HfPbGe2O8 (Cmmm)

This crystal was built from HfSnGe2O8 (Cmmm; itself made from SnO2 by substitution) by replacing Sn by Pb.

VASP relaxed the cell in r2SCAN, with PBE PAW potentials (O, Ge_d, Hf_pv, Pb_d), a 520 eV cutoff, Gaussian smearing of 0.02 eV. That geometry also served for the hybrid HSE06 (VASP). A copy was also relaxed with PBEsol (VASP).

Computing times, on virtual CPUs of a shared Intel Xeon server
Method | k-points | One run
r2SCAN (VASP) | 6×6×5 | 4.9 min on 1 CPU
PBEsol (VASP) | 6×6×5 | 2.5 min on 1 CPU
mBJ (VASP) | 6×6×5 | 6.1 min on 1 CPU
HSE06 (VASP) | 3×3×3 | 5.1 min on 8 CPUs
r2SCAN0 (VASP) | 3×3×3 | 5.9 min on 8 CPUs
One run is the wall time to compute the 12-atom cell from scratch, at fixed geometry with those k-points, plus any analysis of its bands, orbitals and charges, which differs between methods.

Spin-orbit coupling is left out of the properties listed below, though the crystal holds Pb. The thermal expansion is from quasi-harmonic theory to first order, for the perfect crystal. Against 74 measured crystals, r2SCAN's mean coefficient was typically 10% off, and one time in ten 30% or more. PBEsol's was no worse, at 9% and 21%. The phonons were computed in supercells, with k-meshes of their own. The learned potential's expansion is only a rough guide: typically 10% off PBEsol's, and at times a third or more.

Method | Band gap (eV) | Formation energy (eV/atom) | Volume per atom (Å³) | Mean linear thermal expansion coefficient at 300 K (10⁻⁶/K)
r2SCAN | 1.42 | −2.058 | 11.26 | 4.45
HSE06 | 2.53 | n/a | n/a | n/a
PBEsol | 0.82 | −1.944 | 11.30 | 4.76

In r2SCAN the gap is direct; the valence edge is mainly O p; the conduction edge is mainly Pb s, O p and O s. r2SCAN0 typically makes a semiconductor's gap 0.7 eV too wide. The hybrid r2SCAN0 in the program VASP disagrees on the band gap, giving 3.60 eV.

At 0 K, r2SCAN finds no imaginary vibration at the zone centre.

The crystal is orthorhombic, Cmmm (No. 65), with a = 6.564 Å, b = 6.666 Å, c = 6.175 Å. Its sites are O 8o (0.216, 0, 0.262), 4i (0, 0.323, 0), 4j (0, 0.315, 1/2); Ge 4l (0, 1/2, 0.255); Pb 2a (0, 0, 0); Hf 2d (0, 0, 1/2).